AgCuSn2 (P-3m1)

This crystal was derived from AuCuSn2 (P-3m1; itself made from AuSn by substitution) by replacing Au by Ag.

We optimised the atoms and lattice with plane-wave PBEsol in VASP, keeping the symmetry. For comparison we relaxed it with the machine-learned potential SevenNet-0.

Computing times, on virtual CPUs of a shared server
Method | k-points | One run
PBEsol (VASP) | 11×11×8 | 1.9 min on 1 CPU
LAK (VASP) | 11×11×8 | 5.9 min on 2 CPUs
SevenNet-0 | n/a | under 1 s on 1 CPU
One run is the wall time to compute the 4-atom cell from scratch, at fixed geometry with those k-points, plus any analysis of its bands, orbitals and charges, which differs between methods.

The density of states is a broadened average over interpolated bands, and can be 20% or more from the value at the Fermi level itself. The Fermi velocity is from interpolated bands, which at times puts it 10 to 20% too low.

The crystal is trigonal (P-3m1). Its primitive cell in POSCAR format:
AgCuSn2
1.0
0 2.1041 -3.6445
0 2.1041 3.6445
5.3116 0 0
Cu Sn Ag
1 2 1
Direct
0 0 0
0.6667 0.3333 0.7837
0.3333 0.6667 0.2163
0 0 0.5

Property | PBEsol | SevenNet-0
Formation energy (eV/atom) | −0.034 | −0.020
Volume per atom (Å³) | 20.37 | 21.61
Bulk modulus (GPa) | n/a | 63
Density of states at E_F (states/eV per atom) | 0.35 | n/a
Highest phonon at Γ (cm⁻¹) | n/a | 170
Mean Fermi velocity (10⁵ m/s) | 10.6 | n/a

It has no band gap in PBEsol.

At 0 K, local-orbital PBE in the program SIESTA finds no imaginary vibration at the zone centre.